Relaxed structures: MgZn2Te3

One point defect at a time was put into MgZn2Te3: Mg vacancy; Zn vacancy (site 1 of 2). The perfect cell has 24 atoms. Its lattice was held, and the atoms relaxed.

MgZn2Te3 (Cmc21), relaxed in r2SCAN:
{"group": "Cmc2_1", "cell": {"a": 4.386, "b": 22.965, "c": 7.217}, "sites": [["Mg", "4a", 0, 0.4434, 0.5005], ["Te", "4a", 0, 0.1169, 0.8674], ["Te", "4a", 0, 0.223, 0.3708], ["Te", "4a", 0, 0.4402, 0.8862], ["Zn", "4a", 0, 0.1151, 0.5002], ["Zn", "4a", 0, 0.2246, 0.9999]]}

A neutral Mg vacancy in MgZn2Te3 (Cmc21), 24-atom cell, spin-polarized, relaxed in r2SCAN:
23
Lattice="-4.3862 0 7.2168 -4.3862 0 -7.2168 -2.1931 -11.4826 0" pbc="T T T"
Te -6.565 -6.324 -4.551
Te -4.214 -2.604 -4.524
Mg -6.577 -1.322 -3.655
Zn -6.521 -8.864 -3.635
Zn -4.365 -5.073 -3.635
Te -6.597 -8.81 -0.967
Te -8.763 -5.111 -0.939
Te -4.395 -5.114 -0.935
Te -2.198 -1.437 -0.862
Te -6.583 -1.389 -0.85
Mg -4.392 -10.231 -0.043
Zn -6.583 -6.346 -0.003
Zn -2.193 -6.322 -0.02
Mg -8.777 -10.203 0.079
Zn -8.79 -2.629 0.057
Zn -4.38 -2.632 0.057
Te -6.582 -6.373 2.679
Te -4.555 -2.617 2.693
Te -4.382 -10.093 2.762
Te -8.778 -10.218 2.857
Zn -6.63 -8.895 3.595
Zn -4.389 -5.087 3.58
Te -6.569 -8.803 6.26

A neutral Mg vacancy in MgZn2Te3 (Cmc21), 24-atom cell, spin-polarized, relaxed in PBEsol (doubtful):
23
Lattice="-4.3526 0 7.1604 -4.3526 0 -7.1604 -2.1763 -11.4233 0" pbc="T T T"
Te -6.512 -6.272 -4.511
Te -4.101 -2.565 -4.47
Mg -6.524 -1.331 -3.669
Zn -6.459 -8.799 -3.623
Zn -4.324 -5.025 -3.606
Te -6.552 -8.754 -0.97
Te -8.696 -5.081 -0.926
Te -4.365 -5.081 -0.924
Te -2.182 -1.466 -0.9
Te -6.534 -1.396 -0.857
Mg -4.361 -10.213 -0.064
Zn -6.533 -6.314 0.003
Zn -2.18 -6.285 -0.015
Mg -8.712 -10.167 0.1
Zn -8.725 -2.616 0.073
Zn -4.348 -2.617 0.075
Te -4.344 -10.03 2.737
Te -6.531 -6.342 2.663
Te -4.597 -2.581 2.692
Te -8.713 -10.219 2.879
Zn -6.587 -8.846 3.557
Zn -4.36 -5.043 3.552
Te -6.517 -8.746 6.206

A neutral Zn vacancy (site 1 of 2) in MgZn2Te3 (Cmc21), 24-atom cell, spin-polarized, relaxed in r2SCAN:
23
Lattice="-4.3862 0 7.2168 -4.3862 0 -7.2168 -2.1931 -11.4826 0" pbc="T T T"
Te -6.556 -6.323 -4.554
Te -4.394 -2.662 -4.541
Zn -6.572 -8.803 -3.631
Zn -4.388 -5.145 -3.604
Mg -6.655 -1.346 -3.611
Te -6.572 -8.78 -0.969
Te -8.77 -5.107 -0.995
Te -4.382 -5.123 -0.927
Te -6.588 -1.382 -0.808
Te -2.192 -1.384 -0.805
Mg -8.77 -10.174 -0.011
Mg -4.386 -10.181 0.003
Zn -6.63 -6.295 -0.006
Zn -2.134 -6.296 0.003
Zn -8.775 -2.69 0.024
Zn -4.392 -2.645 0.062
Te -6.597 -6.3 2.657
Te -4.395 -2.864 2.678
Te -8.754 -10.116 2.788
Te -4.394 -10.109 2.798
Zn -6.575 -8.774 3.586
Mg -6.518 -1.352 3.61
Te -6.583 -8.779 6.25

A neutral Zn vacancy (site 1 of 2) in MgZn2Te3 (Cmc21), 24-atom cell, spin-polarized, relaxed in PBEsol (doubtful):
23
Lattice="-4.3526 0 7.1604 -4.3526 0 -7.1604 -2.1763 -11.4233 0" pbc="T T T"
Te -6.597 -6.25 -4.481
Te -4.359 -2.69 -4.518
Zn -6.51 -8.725 -3.603
Zn -4.35 -5.177 -3.6
Mg -6.632 -1.356 -3.61
Te -6.518 -8.701 -0.96
Te -8.707 -5.096 -1.044
Te -4.353 -5.108 -0.929
Te -6.548 -1.396 -0.805
Te -2.186 -1.397 -0.808
Mg -8.703 -10.119 -0.023
Mg -4.353 -10.131 0.002
Zn -6.606 -6.237 0.044
Zn -2.108 -6.238 0.047
Zn -8.721 -2.707 0.009
Zn -4.369 -2.643 0.072
Te -6.447 -6.224 2.674
Te -4.37 -2.949 2.662
Te -8.672 -10.02 2.771
Te -4.347 -10.046 2.792
Mg -6.441 -1.337 3.543
Zn -6.503 -8.694 3.558
Te -6.534 -8.701 6.203
